Computed properties of CrTaF6 (Fm-3m)

CrTaF6 was modelled from FeNbF6 (P-1) by replacing Nb by Ta, then replacing Fe by Cr.

Structure relaxed by r2SCAN in our DFT code. Relaxed separately: PBEsol (our DFT code).

Computing times, on virtual CPUs of a shared AMD EPYC server
Method | k-points | One run
r2SCAN (our DFT code) | 9×9×9 | 61 s on 1 CPU
PBEsol (our DFT code) | 9×9×9 | 40 s on 1 CPU
mBEEF (VASP) | 9×9×9 | not given
r2SCAN+rVV10 (our DFT code) | 9×9×9 | 69 s on 2 CPUs
HSE06 (VASP) | 8×8×8 | not given
PBEsol+DMFT (w2dynamics) | 10×10×10 | not given
One run is the wall time to compute the 8-atom cell from scratch, at fixed geometry with those k-points, plus any analysis of its bands, orbitals and charges, which differs between methods. HSE06 (VASP) takes its exact exchange from every second k-point along each axis. DMFT's k-points and times are for primitive cells, which can have fewer atoms, and one run covers its bands and all the iterations of its loop.

A machine-learned potential finds that this structure, once disturbed, distorts and gains at least 14 meV per atom. Under r2SCAN, the cell relaxed in another spin state than its last run found. The relaxed state has a net moment of 4.1 μB per cell, against 5.0, and lies 0.027 eV per cell higher. r2SCAN tends to overstate a metal's moments. r2SCAN often misses the gap of magnetic compounds like this one. The density of states is a broadened average over interpolated bands, and can be 20% or more from the value at the Fermi level itself. Bulk CrTaF6 was computed with parallel spins. At its relaxed geometry under PBEsol, the lower of two antiparallel starts ends within 15 meV per magnetic atom, so the true order is left open.

The crystal is cubic (Fm-3m). Its primitive cell in fractional coordinates:
a, b, c = 5.856, 5.856, 5.856 Å; α, β, γ = 90°, 120°, 120°
F 0 0.2656 0.7344
F 0 0.7344 0.2656
F 0 0.2656 0.2656
F 0 0.7344 0.7344
F 0.5311 0.2656 0.2656
F 0.4689 0.7344 0.7344
Cr 0 0 0
Ta 0 0.5 0.5

Method | Formation energy (eV/atom) | Spin moment per atom (μB) | Volume per atom (Å³) | Density of states at E_F (states/eV per atom)
r2SCAN | −2.969 | 0.62 | 17.75 | 1.20
PBEsol | −2.622 | 0.51 | 17.36 | 1.13

It has no band gap in r2SCAN, and the states at the Fermi level are mainly Ta d and Cr d. In VASP, PBEsol gives a spin moment per atom of 0.57 μB (while in our DFT code it gives 0.51 μB) and a density of states at E_F of 1.57 states/eV per atom (while in our DFT code it gives 1.13 states/eV per atom). VdW-DF-cx in the program VASP disagrees on the density of states at E_F, giving 1.69 states/eV per atom. The hybrid HSE06 in our DFT code has no result, as its electronic state failed the program's own checks. Dynamical mean-field theory (PBEsol+DMFT in w2dynamics; U = 5.7 eV and J = 0.7 eV on Cr d; a static U of 12 eV on F p) describes the paramagnet at 600 K. Such results depend on U and J, and a gap is typically 0.6 eV off. The paramagnet is an insulator, whose states are 90% Cr d just below the gap and 1% just above. It has a gap of about 3.2 eV and unscreened d moments of up to 4.9 μB.

At 0 K, r2SCAN finds it unstable, with imaginary vibration at the zone centre (down to 1022i cm⁻¹).